Relaxed structures: Fe5Al4Si

Films of Fe5Al4Si with (110) faces were cut to different thicknesses. Each has the bulk's composition, and bare surfaces. Indices refer to the conventional cell of the ordered crystal (P4/mmm). The in-plane lattice was held at the bulk's, and all atoms relaxed.

Fe5Al4Si (P4/mmm), spin-polarized, relaxed in r2SCAN (doubtful):
{"group": "P4/mmm", "cell": {"a": 2.744, "c": 15.76}, "sites": [["Al", "2h", 0.5, 0.5, 0.1027], ["Al", "2h", 0.5, 0.5, 0.3229], ["Fe", "1a", 0, 0, 0], ["Fe", "2g", 0, 0, 0.2129], ["Fe", "2g", 0, 0, 0.4159], ["Si", "1d", 0.5, 0.5, 0.5]]}

The (110) surface of Fe5Al4Si (P4/mmm), 4.0 Å film, spin-polarized, relaxed in PBEsol:
20
Lattice="14.1699 0 0 0 3.9788 0 0 0 14.9893" pbc="T T F"
Al 1.389 0 6.079
Al 12.781 0 6.079
Al 4.344 0 6.246
Si 7.085 0 6.231
Al 9.826 0 6.246
Fe 0 1.989 6.745
Fe 5.845 1.989 6.678
Fe 8.325 1.989 6.678
Fe 2.768 1.989 6.772
Fe 11.402 1.989 6.772
Fe 0 0 8.245
Fe 2.768 0 8.218
Fe 11.402 0 8.218
Fe 5.845 0 8.311
Fe 8.325 0 8.311
Al 4.344 1.989 8.743
Al 9.826 1.989 8.743
Si 7.085 1.989 8.759
Al 1.389 1.989 8.91
Al 12.781 1.989 8.91

The (110) surface of Fe5Al4Si (P4/mmm), 4.0 Å film, spin-polarized, relaxed in r2SCAN (doubtful):
20
Lattice="14.3771 0 0 0 3.9672 0 0 0 14.9893" pbc="T T F"
Al 1.408 0 5.984
Al 12.969 0 5.984
Si 7.189 0 6.131
Al 4.353 0 6.197
Al 10.024 0 6.197
Fe 0 1.984 6.714
Fe 2.755 1.984 6.711
Fe 5.916 1.984 6.672
Fe 8.461 1.984 6.672
Fe 11.622 1.984 6.711
Fe 0 0 8.275
Fe 2.755 0 8.278
Fe 5.916 0 8.317
Fe 8.461 0 8.317
Fe 11.622 0 8.278
Al 4.353 1.984 8.792
Al 10.024 1.984 8.792
Si 7.189 1.984 8.859
Al 1.408 1.984 9.005
Al 12.969 1.984 9.005

The (110) surface of Fe5Al4Si (P4/mmm), 6.0 Å film, spin-polarized, relaxed in PBEsol:
30
Lattice="14.1699 0 0 0 3.9788 0 0 0 16.9786" pbc="T T F"
Al 1.42 0 6.353
Al 4.366 0 6.377
Si 7.085 0 6.417
Al 9.804 0 6.377
Al 12.75 0 6.353
Fe 0 1.989 6.487
Fe 5.838 1.989 6.543
Fe 8.332 1.989 6.543
Fe 2.886 1.989 6.621
Fe 11.284 1.989 6.621
Fe 0 0 8.489
Fe 2.871 0 8.489
Fe 5.81 0 8.489
Fe 8.36 0 8.489
Fe 11.299 0 8.489
Al 1.353 1.989 8.489
Al 4.414 1.989 8.489
Si 7.085 1.989 8.489
Al 9.756 1.989 8.489
Al 12.817 1.989 8.489
Fe 2.886 1.989 10.358
Fe 5.838 1.989 10.435
Fe 8.332 1.989 10.435
Fe 11.284 1.989 10.358
Fe 0 1.989 10.492
Al 1.42 0 10.625
Al 4.366 0 10.602
Si 7.085 0 10.561
Al 9.804 0 10.602
Al 12.75 0 10.625

The (110) surface of Fe5Al4Si (P4/mmm), 6.0 Å film, spin-polarized, relaxed in r2SCAN (doubtful):
30
Lattice="14.3771 0 0 0 3.9672 0 0 0 16.9786" pbc="T T F"
Al 1.503 0 6.262
Al 4.483 0 6.321
Al 9.894 0 6.321
Al 12.875 0 6.262
Fe 5.948 1.984 6.411
Fe 8.429 1.984 6.411
Si 7.189 0 6.51
Fe 0 1.984 6.472
Fe 3.004 1.984 6.528
Fe 11.373 1.984 6.528
Fe 0 0 8.489
Fe 3.026 0 8.489
Fe 5.894 0 8.489
Fe 8.483 0 8.489
Fe 11.351 0 8.489
Al 1.496 1.984 8.489
Al 4.568 1.984 8.489
Si 7.189 1.984 8.489
Al 9.81 1.984 8.489
Al 12.881 1.984 8.489
Si 7.189 0 10.468
Fe 0 1.984 10.506
Fe 3.004 1.984 10.45
Fe 11.373 1.984 10.45
Fe 5.948 1.984 10.567
Fe 8.429 1.984 10.567
Al 1.503 0 10.717
Al 4.483 0 10.658
Al 9.894 0 10.658
Al 12.875 0 10.717

The (110) surface of Fe5Al4Si (P4/mmm), 8.0 Å film, spin-polarized, relaxed in PBEsol:
40
Lattice="14.1699 0 0 0 3.9788 0 0 0 18.968" pbc="T T F"
Al 1.438 0 6.235
Al 12.732 0 6.235
Al 4.381 0 6.328
Al 9.788 0 6.328
Si 7.085 0 6.426
Fe 0 1.989 6.614
Fe 2.87 1.989 6.607
Fe 5.837 1.989 6.604
Fe 8.333 1.989 6.604
Fe 11.3 1.989 6.607
Fe 0 0 8.307
Fe 2.869 0 8.324
Fe 11.301 0 8.324
Fe 5.776 0 8.457
Fe 8.394 0 8.457
Al 1.438 1.989 8.608
Al 4.323 1.989 8.563
Si 7.085 1.989 8.588
Al 9.847 1.989 8.563
Al 12.732 1.989 8.608
Al 1.438 0 10.36
Al 4.323 0 10.405
Si 7.085 0 10.38
Al 9.847 0 10.405
Al 12.732 0 10.36
Fe 5.776 1.989 10.511
Fe 8.394 1.989 10.511
Fe 2.869 1.989 10.644
Fe 11.301 1.989 10.644
Fe 0 1.989 10.661
Fe 0 0 12.354
Fe 2.87 0 12.361
Fe 5.837 0 12.364
Fe 8.333 0 12.364
Fe 11.3 0 12.361
Si 7.085 1.989 12.542
Al 4.381 1.989 12.64
Al 9.788 1.989 12.64
Al 1.438 1.989 12.733
Al 12.732 1.989 12.733

The (110) surface of Fe5Al4Si (P4/mmm), 8.0 Å film, spin-polarized, relaxed in r2SCAN (doubtful):
40
Lattice="14.3771 0 0 0 3.9672 0 0 0 18.968" pbc="T T F"
Al 1.451 0 5.97
Al 12.926 0 5.97
Al 4.528 0 6.164
Al 9.849 0 6.164
Si 7.189 0 6.454
Fe 0 1.984 6.452
Fe 2.956 1.984 6.525
Fe 5.939 1.984 6.536
Fe 8.438 1.984 6.536
Fe 11.422 1.984 6.525
Fe 2.933 0 8.112
Fe 11.444 0 8.112
Fe 0 0 8.166
Fe 5.86 0 8.435
Fe 8.517 0 8.435
Al 1.458 1.984 8.601
Al 4.42 1.984 8.572
Si 7.189 1.984 8.629
Al 9.957 1.984 8.572
Al 12.92 1.984 8.601
Si 7.189 0 10.339
Al 1.458 0 10.367
Al 4.42 0 10.396
Al 9.957 0 10.396
Al 12.92 0 10.367
Fe 5.86 1.984 10.533
Fe 8.517 1.984 10.533
Fe 0 1.984 10.802
Fe 2.933 1.984 10.856
Fe 11.444 1.984 10.856
Fe 2.956 0 12.443
Fe 5.939 0 12.432
Fe 8.438 0 12.432
Fe 11.422 0 12.443
Fe 0 0 12.516
Si 7.189 1.984 12.514
Al 4.528 1.984 12.804
Al 9.849 1.984 12.804
Al 1.451 1.984 12.998
Al 12.926 1.984 12.998
